Sn2GeSi5 (P-42m)

The starting structure is that of GeSi7 (P-43m), with 2/7 of the Si replaced by Sn in one ordered arrangement.

Method
Structure relaxed by r2SCAN in the program VASP. Also run on that structure: the hybrid HSE06 (VASP). Relaxed separately: PBEsol (VASP).

Computing times, on virtual CPUs of a shared Intel Xeon server
Method | k-points | One run
r2SCAN (VASP) | 6×6×6 | 3.7 min on 1 CPU
PBEsol (VASP) | 6×6×6 | 2.4 min on 1 CPU
SCAN (VASP) | 6×6×6 | 3.2 min on 4 CPUs
HSE06 (VASP) | 4×4×4 | 3.2 min on 8 CPUs
One run is the wall time to compute the 8-atom cell from scratch, at fixed geometry with those k-points, plus any analysis of its bands, orbitals and charges, which differs between methods.

Structure
data_Sn2GeSi5
_symmetry_space_group_name_H-M 'P-42m'
_symmetry_Int_Tables_number 111
_cell_length_a 5.735
_cell_length_b 5.735
_cell_length_c 5.781
_cell_angle_alpha 90
_cell_angle_beta 90
_cell_angle_gamma 90
loop_
_atom_site_label
_atom_site_fract_x
_atom_site_fract_y
_atom_site_fract_z
Si1 0.2531 0.2531 0.2284
Si2 0.5 0.5 0
Ge1 0 0 0
Sn1 0 0.5 0.5

Stability
At 0 K, PBEsol finds no imaginary vibration at the zone centre. In r2SCAN it is unstable against its elements.

Properties
Property | Method and value
Band gap (eV) | r2SCAN gives 0.43, HSE06 gives 0.77, PBEsol gives 0.14
Formation energy (eV/atom) | r2SCAN gives 0.124, PBEsol gives 0.112
Volume per atom (Å³) | r2SCAN gives 23.76, PBEsol gives 23.61
Bulk modulus (GPa) | r2SCAN gives 75, PBEsol gives 73

In r2SCAN the gap is indirect; the valence edge is mainly Si p and Sn p; the conduction edge is mainly Ge s and Si s. The tight-binding model GFN1-xTB has no result, as it failed a test of convergence.